Relaxed structures: YNbSe4

In YNbSe4, every Y atom was replaced by La or Bi. Each began in the structure of YNbSe4, and the atoms and the lattice relaxed within its symmetry.

LaNbSe4 (P-4m2), held on the lattice of YNbSe4, relaxed in PBEsol (VASP):
{"group": "P-4m2", "cell": {"a": 4.563, "c": 6.804}, "sites": [["La", "1c", 0.5, 0.5, 0.5], ["Nb", "1a", 0, 0, 0], ["Se", "2g", 0, 0.5, 0.2514], ["Se", "2g", 0, 0.5, 0.8182]]}
